Relaxed structures: CaMg3Zn8

In CaMg3Zn8, one Mg atom in 9 (next to 3 Ca, 1 Mg and 12 Zn) was replaced by Al or Cd. All runs used one cell of 36 atoms, in which the atoms and the lattice relaxed.

CaMg3Zn8 (Cm), relaxed in HISS:
{"group": "Cm", "cell": {"a": 9.162, "b": 5.286, "c": 9.217, "beta": 109.18}, "sites": [["Ca", "2a", 0.0002, 0, 0.0007], ["Mg", "2a", 0.0012, 0.5, 0.5037], ["Mg", "2a", 0.3741, 0.5, 0.622], ["Mg", "2a", 0.3781, 0, 0.1348], ["Zn", "2a", 0.1872, 0, 0.5632], ["Zn", "2a", 0.1884, 0.5, 0.0643], ["Zn", "2a", 0.4367, 0, 0.8065], ["Zn", "2a", 0.4392, 0.5, 0.3202], ["Zn", "4b", 0.1852, 0.2521, 0.8068], ["Zn", "4b", 0.1904, 0.2511, 0.3198]]}

CaMg3Zn8 (Cm), relaxed in HSE06:
{"group": "Cm", "cell": {"a": 9.194, "b": 5.301, "c": 9.255, "beta": 109.18}, "sites": [["Ca", "2a", 0.0003, 0, 0.0007], ["Mg", "2a", 0.0013, 0.5, 0.5038], ["Mg", "2a", 0.374, 0.5, 0.6219], ["Mg", "2a", 0.3781, 0, 0.1352], ["Zn", "2a", 0.1871, 0, 0.5631], ["Zn", "2a", 0.1885, 0.5, 0.0644], ["Zn", "2a", 0.4368, 0, 0.8065], ["Zn", "2a", 0.4391, 0.5, 0.3199], ["Zn", "4b", 0.1852, 0.252, 0.8069], ["Zn", "4b", 0.1903, 0.2511, 0.3196]]}

Al substituting for Mg (next to 3 Ca, 1 Mg and 12 Zn) in CaMg3Zn8 (Cm), 1 in 9, relaxed in r2SCAN:
36
Lattice="-7.8012 -4.504 0.0117 -0.0029 -9.0029 0.0059 2.5907 1.4957 8.6542" pbc="T T T"
Ca -5.149 -9.038 0.026
Ca -2.603 -4.439 0.02
Ca -0.055 -0.032 0.011
Zn -2.605 -7.488 0.563
Zn -5.223 -3.016 0.56
Zn 0.011 -3.011 0.557
Mg -5.202 -6.005 1.178
Mg -0.003 -6.001 1.172
Al -2.601 -1.502 1.33
Zn -5.201 -10.506 2.782
Zn -6.516 -8.253 2.772
Zn -3.908 -8.253 2.788
Zn -1.311 -8.254 2.768
Zn -2.607 -6.016 2.767
Zn -1.302 -3.757 2.782
Zn -6.489 -3.746 2.753
Zn -3.901 -3.75 2.776
Zn -0.005 -1.508 2.762
Mg -5.201 -6.009 4.368
Mg -0.006 -5.998 4.362
Mg -2.615 -1.51 4.357
Zn 0.022 0.013 4.841
Zn -5.221 -9.002 4.89
Zn -2.609 -4.519 4.884
Mg -2.611 -7.507 5.4
Mg -5.201 -3.003 5.397
Mg -0.009 -3.006 5.394
Zn -0.014 -7.489 6.94
Zn -1.319 -0.762 6.932
Zn 1.305 -0.766 6.934
Zn -3.903 -9.767 7
Zn -5.208 -7.502 7.01
Zn -3.916 -5.266 7.002
Zn -1.302 -5.258 7.004
Zn 1.28 -5.257 6.996
Zn -2.612 -2.996 6.994

Al substituting for Mg (next to 3 Ca, 1 Mg and 12 Zn) in CaMg3Zn8 (Cm), 1 in 9, relaxed in PBEsol:
36
Lattice="-7.7705 -4.4863 0.0132 -0.0038 -8.9659 0.0065 2.5792 1.4891 8.6012" pbc="T T T"
Ca -5.143 -8.993 0.028
Ca -2.593 -4.437 0.022
Ca -0.041 -0.024 0.014
Zn -2.596 -7.469 0.563
Zn -5.193 -2.998 0.56
Zn 0.001 -2.993 0.556
Mg -5.182 -5.98 1.159
Mg -0.003 -5.977 1.152
Al -2.591 -1.496 1.233
Zn -6.461 -3.73 2.743
Zn -0.005 -1.499 2.744
Zn -5.182 -10.462 2.76
Zn -6.494 -8.217 2.757
Zn -3.893 -8.22 2.765
Zn -1.304 -8.221 2.751
Zn -2.597 -5.994 2.75
Zn -3.885 -3.737 2.753
Zn -1.299 -3.741 2.759
Mg -5.183 -5.985 4.345
Mg -0.008 -5.976 4.338
Mg -2.602 -1.502 4.315
Zn 0.018 0.011 4.823
Zn -5.2 -8.968 4.86
Zn -2.6 -4.499 4.854
Mg -2.602 -7.479 5.378
Mg -5.18 -2.991 5.374
Mg -0.012 -2.993 5.371
Zn -0.015 -7.463 6.925
Zn -1.315 -0.759 6.913
Zn 1.296 -0.761 6.918
Zn -3.89 -9.727 6.963
Zn -5.19 -7.472 6.973
Zn -3.903 -5.244 6.966
Zn -1.3 -5.238 6.967
Zn 1.274 -5.237 6.959
Zn -2.602 -2.985 6.957

Al substituting for Mg (next to 3 Ca, 1 Mg and 12 Zn) in CaMg3Zn8 (Cm), 1 in 9, relaxed in HISS:
36
Lattice="-7.8929 -4.557 0.0191 -0.0032 -9.1084 0.0095 2.6151 1.5098 8.7489" pbc="T T T"
Ca -5.226 -9.135 0.035
Ca -2.634 -4.51 0.025
Ca -0.04 -0.023 0.014
Zn -2.636 -7.591 0.576
Zn -5.273 -3.045 0.574
Zn -0.003 -3.039 0.566
Mg -5.263 -6.075 1.194
Mg -0.003 -6.072 1.185
Al -2.63 -1.518 1.26
Zn -5.263 -10.628 2.822
Zn -1.325 -8.351 2.807
Zn -6.599 -8.349 2.82
Zn -3.959 -8.35 2.828
Zn -2.64 -6.092 2.811
Zn -6.562 -3.788 2.803
Zn -3.946 -3.796 2.812
Zn -1.321 -3.805 2.818
Zn -0.005 -1.523 2.798
Mg -5.266 -6.081 4.431
Mg -0.01 -6.071 4.421
Mg -2.648 -1.529 4.387
Zn -2.642 -4.572 4.941
Zn 0.02 0.012 4.901
Zn -5.284 -9.111 4.951
Mg -2.645 -7.601 5.474
Mg -5.264 -3.039 5.469
Mg -0.015 -3.041 5.464
Zn -0.021 -7.584 7.035
Zn -1.34 -0.774 7.017
Zn 1.311 -0.777 7.025
Zn -3.951 -9.882 7.082
Zn -5.279 -7.591 7.093
Zn -3.971 -5.327 7.081
Zn -1.324 -5.328 7.083
Zn 1.291 -5.327 7.072
Zn -2.644 -3.032 7.073

Al substituting for Mg (next to 3 Ca, 1 Mg and 12 Zn) in CaMg3Zn8 (Cm), 1 in 9, relaxed in HSE06:
36
Lattice="-7.9277 -4.5771 0.0194 -0.0087 -9.1391 0.0097 2.6265 1.5164 8.7847" pbc="T T T"
Ca -5.242 -9.175 0.037
Ca -2.648 -4.514 0.027
Ca -0.049 -0.028 0.013
Zn -2.652 -7.607 0.577
Zn -5.31 -3.066 0.575
Zn 0.005 -3.055 0.568
Mg -5.288 -6.099 1.197
Mg -0.006 -6.092 1.188
Al -2.639 -1.524 1.295
Zn -5.292 -10.669 2.834
Zn -6.628 -8.383 2.83
Zn -3.978 -8.379 2.841
Zn -1.337 -8.378 2.817
Zn -2.655 -6.111 2.82
Zn -6.593 -3.807 2.808
Zn -3.966 -3.81 2.825
Zn -1.326 -3.818 2.832
Zn -0.005 -1.531 2.807
Mg -5.29 -6.105 4.448
Mg -0.014 -6.091 4.438
Mg -2.661 -1.536 4.409
Zn 0.024 0.014 4.916
Zn -5.313 -9.144 4.972
Zn -2.656 -4.591 4.963
Mg -2.66 -7.629 5.496
Mg -5.288 -3.053 5.491
Mg -0.017 -3.051 5.487
Zn -1.348 -0.778 7.036
Zn 1.317 -0.78 7.048
Zn -3.975 -9.92 7.111
Zn -5.303 -7.621 7.125
Zn -0.026 -7.609 7.058
Zn -3.989 -5.351 7.111
Zn -1.332 -5.344 7.116
Zn 1.291 -5.341 7.101
Zn -2.659 -3.045 7.102

Cd substituting for Mg (next to 3 Ca, 1 Mg and 12 Zn) in CaMg3Zn8 (Cm), 1 in 9, relaxed in r2SCAN:
36
Lattice="-7.8263 -4.5185 0.0037 0.0004 -9.0376 0.0018 2.6057 1.5044 8.6378" pbc="T T T"
Ca -5.184 -9.054 0.015
Ca -2.606 -4.482 0.013
Ca -0.036 -0.021 0.01
Zn -2.61 -7.495 0.557
Zn -5.254 -3.033 0.562
Zn 0.031 -3.032 0.555
Mg -5.217 -6.022 1.175
Mg 0.003 -6.026 1.173
Cd -2.612 -1.508 1.181
Zn -5.238 -10.559 2.78
Zn -6.512 -8.297 2.761
Zn -3.913 -8.254 2.78
Zn -1.313 -8.253 2.773
Zn -2.615 -6.01 2.759
Zn -6.533 -3.772 2.754
Zn -3.937 -3.776 2.778
Zn -1.278 -3.781 2.778
Zn 0.023 -1.53 2.771
Mg -2.616 -1.51 4.328
Mg -5.213 -6.029 4.359
Mg -0.001 -6.019 4.357
Zn -0.005 -0.003 4.839
Zn -5.208 -9.043 4.877
Zn -2.609 -4.508 4.875
Mg -2.614 -7.53 5.38
Mg -5.217 -3.012 5.378
Mg -0.002 -3.017 5.378
Zn -0.006 -7.515 6.922
Zn -1.324 -0.764 6.925
Zn 1.315 -0.766 6.92
Zn -3.904 -9.796 6.99
Zn -5.219 -7.522 6.981
Zn -3.924 -5.276 6.983
Zn -1.297 -5.278 6.979
Zn 1.296 -5.28 6.981
Zn -2.609 -3.002 6.988

Cd substituting for Mg (next to 3 Ca, 1 Mg and 12 Zn) in CaMg3Zn8 (Cm), 1 in 9, relaxed in PBEsol:
36
Lattice="-7.7892 -4.497 0.0115 -0.0003 -8.9936 0.0059 2.587 1.4934 8.5919" pbc="T T T"
Ca -5.163 -9.009 0.025
Ca -2.595 -4.463 0.019
Ca -0.033 -0.019 0.013
Zn -2.598 -7.464 0.56
Zn -5.226 -3.017 0.566
Zn 0.025 -3.015 0.554
Mg -5.193 -5.994 1.157
Mg 0.001 -5.997 1.152
Cd -2.6 -1.501 1.16
Zn -2.604 -5.985 2.746
Zn -6.501 -3.753 2.748
Zn -5.213 -10.507 2.768
Zn -6.486 -8.256 2.752
Zn -3.896 -8.219 2.767
Zn -1.308 -8.218 2.758
Zn -3.918 -3.758 2.762
Zn -1.277 -3.762 2.762
Zn 0.018 -1.52 2.752
Mg -5.193 -6.001 4.342
Mg -0.004 -5.993 4.336
Mg -2.606 -1.504 4.301
Zn -0.006 -0.004 4.819
Zn -5.189 -9.001 4.858
Zn -2.601 -4.49 4.853
Mg -2.605 -7.497 5.368
Mg -5.195 -2.999 5.367
Mg -0.006 -3.004 5.362
Zn -0.012 -7.484 6.906
Zn -1.321 -0.763 6.902
Zn 1.302 -0.765 6.9
Zn -3.892 -9.753 6.966
Zn -5.201 -7.49 6.959
Zn -3.91 -5.253 6.958
Zn -1.298 -5.256 6.953
Zn 1.284 -5.257 6.953
Zn -2.603 -2.991 6.961

Cd substituting for Mg (next to 3 Ca, 1 Mg and 12 Zn) in CaMg3Zn8 (Cm), 1 in 9, relaxed in HISS:
36
Lattice="-7.9197 -4.5724 0.011 0.003 -9.15 0.0055 2.6308 1.5189 8.7239" pbc="T T T"
Ca -5.253 -9.16 0.023
Ca -2.636 -4.546 0.018
Ca -0.029 -0.017 0.011
Zn -2.639 -7.595 0.566
Zn -5.311 -3.066 0.573
Zn 0.026 -3.065 0.56
Mg -5.279 -6.095 1.181
Mg 0.004 -6.102 1.176
Cd -2.644 -1.527 1.179
Zn -5.298 -10.689 2.816
Zn -6.593 -8.398 2.801
Zn -3.959 -8.358 2.817
Zn -1.329 -8.359 2.808
Zn -2.647 -6.088 2.796
Zn -6.61 -3.816 2.797
Zn -3.983 -3.821 2.811
Zn -1.295 -3.828 2.812
Zn 0.019 -1.549 2.802
Mg -5.278 -6.104 4.411
Mg -0.002 -6.096 4.406
Mg -2.65 -1.53 4.376
Zn -5.272 -9.156 4.934
Zn -2.643 -4.565 4.929
Zn -0.006 -0.004 4.892
Mg -2.647 -7.625 5.444
Mg -5.284 -3.051 5.441
Mg -0.004 -3.057 5.439
Zn -0.01 -7.613 7.001
Zn -1.343 -0.775 7
Zn 1.325 -0.78 6.995
Zn -3.951 -9.918 7.067
Zn -5.288 -7.615 7.056
Zn 1.309 -5.352 7.05
Zn -3.978 -5.34 7.056
Zn -1.317 -5.35 7.05
Zn -2.642 -3.041 7.062

Cd substituting for Mg (next to 3 Ca, 1 Mg and 12 Zn) in CaMg3Zn8 (Cm), 1 in 9, relaxed in HSE06:
36
Lattice="-7.9458 -4.5875 0.0108 0.0025 -9.1793 0.0054 2.6397 1.524 8.7664" pbc="T T T"
Ca -5.267 -9.192 0.024
Ca -2.645 -4.557 0.018
Ca -0.033 -0.019 0.012
Zn -2.648 -7.615 0.569
Zn -5.333 -3.079 0.576
Zn 0.03 -3.078 0.564
Mg -5.296 -6.115 1.189
Mg 0.004 -6.121 1.184
Cd -2.653 -1.532 1.189
Zn -5.317 -10.724 2.83
Zn -6.614 -8.426 2.813
Zn -3.973 -8.383 2.831
Zn -1.333 -8.383 2.821
Zn -2.656 -6.106 2.808
Zn -6.633 -3.829 2.808
Zn -3.998 -3.835 2.825
Zn -1.298 -3.841 2.826
Zn 0.022 -1.555 2.815
Mg -5.295 -6.123 4.433
Mg -0.002 -6.115 4.427
Mg -2.659 -1.535 4.398
Zn -0.007 -0.004 4.913
Zn -5.29 -9.187 4.956
Zn -2.652 -4.579 4.951
Mg -2.655 -7.65 5.471
Mg -5.301 -3.06 5.468
Mg -0.004 -3.066 5.465
Zn -0.011 -7.636 7.032
Zn -1.348 -0.778 7.031
Zn 1.33 -0.783 7.027
Zn -3.966 -9.951 7.102
Zn -5.304 -7.641 7.091
Zn -3.99 -5.359 7.09
Zn -1.321 -5.365 7.085
Zn 1.313 -5.367 7.085
Zn -2.652 -3.051 7.096
